Relaxed structures: Pt3Ag5

The crystal structure of Pt3Ag5 was changed from R-3m to Cmmm or P4/mmm. The composition was held, and the atoms and the lattice relaxed within each structure's symmetry.

Pt3Ag5 (R-3m), relaxed in PBEsol (VASP):
{"group": "R-3m", "cell": {"a": 5.595, "c": 14.005}, "sites": [["Ag", "3a", 0, 0, 0], ["Ag", "3b", 0, 0, 0.5], ["Ag", "9e", 0, 0.5, 0], ["Pt", "9d", 0, 0.5, 0.5]]}

Pt3Ag5 (R-3m), relaxed in rMS-RPBEl (VASP):
{"group": "R-3m", "cell": {"a": 5.62, "c": 14.123}, "sites": [["Ag", "3a", 0, 0, 0], ["Ag", "3b", 0, 0, 0.5], ["Ag", "9e", 0, 0.5, 0], ["Pt", "9d", 0, 0.5, 0.5]]}

Pt3Ag5 (R-3m), relaxed in LDA (SIESTA):
{"group": "R-3m", "cell": {"a": 5.554, "c": 13.852}, "sites": [["Ag", "3a", 0, 0, 0], ["Ag", "3b", 0, 0, 0.5], ["Ag", "9e", 0, 0.5, 0], ["Pt", "9d", 0, 0.5, 0.5]]}

Pt3Ag5 (Cmmm), relaxed in PBEsol (VASP):
{"group": "Cmmm", "cell": {"a": 7.897, "b": 8.198, "c": 3.929}, "sites": [["Ag", "2b", 0, 0.5, 0], ["Ag", "4e", 0.25, 0.25, 0], ["Ag", "4j", 0, 0.2537, 0.5], ["Pt", "2a", 0, 0, 0], ["Pt", "4h", 0.2419, 0, 0.5]]}

Pt3Ag5 (P4/mmm), relaxed in PBEsol (VASP):
{"group": "P4/mmm", "cell": {"a": 2.79, "c": 16.347}, "sites": [["Ag", "1b", 0, 0, 0.5], ["Ag", "2g", 0, 0, 0.2438], ["Ag", "2h", 0.5, 0.5, 0.3719], ["Pt", "1a", 0, 0, 0], ["Pt", "2h", 0.5, 0.5, 0.119]]}

Pt3Ag5 (P4/mmm), relaxed in rMS-RPBEl (VASP):
{"group": "P4/mmm", "cell": {"a": 2.803, "c": 16.534}, "sites": [["Ag", "1b", 0, 0, 0.5], ["Ag", "2g", 0, 0, 0.2409], ["Ag", "2h", 0.5, 0.5, 0.3705], ["Pt", "1a", 0, 0, 0], ["Pt", "2h", 0.5, 0.5, 0.1165]]}

Pt3Ag5 (P4/mmm), relaxed in LDA (SIESTA):
{"group": "P4/mmm", "cell": {"a": 2.762, "c": 16.237}, "sites": [["Ag", "1b", 0, 0, 0.5], ["Ag", "2g", 0, 0, 0.2452], ["Ag", "2h", 0.5, 0.5, 0.3726], ["Pt", "1a", 0, 0, 0], ["Pt", "2h", 0.5, 0.5, 0.12]]}
